Magnetic moments of Y2CoSb2 (P63/mmc)

The starting structure is that of Er2NiAs2 (P63/mmc), with Ni replaced by Co, Er replaced by Y, and As replaced by Sb.

Method
VASP relaxed the atoms and the lattice in PBE, with PBE PAW potentials (Co, Y_sv, Sb), a 520 eV cutoff, Gaussian smearing of 0.1 eV and 7×7×2 k-points along the computed cell's own vectors. The spins are collinear and spin–orbit coupling is left out, so no moment has an orbital part. An atom's moment is the part within a sphere round it, so the atoms' moments needn't add up to the cell's. In a test, such moments on V to Ni lay typically 0.2 to 0.4 μB from measured ordered moments. In a test, a search of spin orders like the one below ended with antiparallel spins for three in four known antiferromagnets, and with parallel ones for seven in eight ferromagnets.

Computing times, on virtual CPUs of a shared Intel Xeon server
Method | k-points | Work | Runs | Total CPU time
PBE (VASP) | 7×7×2 | 1 cell of 10 atoms, relaxed | 9 | 6.1 h
A total includes any relaxation, mostly from another method's geometry, and further runs for band edges, spin states, other properties or references, whose cells and meshes can differ.

A machine-learned potential finds that the relaxed structure, once disturbed, distorts and gains about 48 meV per atom or more. The PBE formation energy is against the pure elements, each relaxed by the same method, and has no fitted corrections. In a test on known compounds, such values lay typically 0.05 eV per atom from measured enthalpies, and over 0.18 in one case of ten. It doesn't show whether the crystal is stable against other compounds.

Structure
The crystal is hexagonal (P63/mmc). Its 10-atom cell in POSCAR format:
Y2CoSb2
1.0
4.442 0 0
-2.221 3.8469 0
0 0 14.1959
Co Y Sb
2 4 4
Direct
0 0 0.75
0 0 0.25
0.6667 0.3333 0.8792
0.3333 0.6667 0.1208
0.3333 0.6667 0.3792
0.6667 0.3333 0.6208
0 0 0
0 0 0.5
0.6667 0.3333 0.25
0.3333 0.6667 0.75

Spin moments in μB, in the same order of atoms:
PBE: 0.98 0.98 −0.04 −0.04 −0.04 −0.04 0.04 0.04 0.03 0.03

Results
Property | Method and value
Net spin moment of the 10-atom cell | PBE gives 1.91 μB
Formation energy | PBE gives −0.823 eV/atom
Volume | PBE gives 24.26 Å³ per atom

In PBE the state given has parallel spins, and no gap or one of under 0.1 eV. Its spins started with sizes of 2.5 μB on Co. The crystal was first relaxed from a start with parallel spins, and two other patterns of signs were then tried at that geometry. The first state is the one given. The nearest other had antiparallel spins that cancel, and lay 17 meV per atom of Co above it. An order that wasn't tried may lie lower. The relaxation kept the symmetry of the atoms and their starting spins. Any distortions of under 0.02 Å were then averaged out.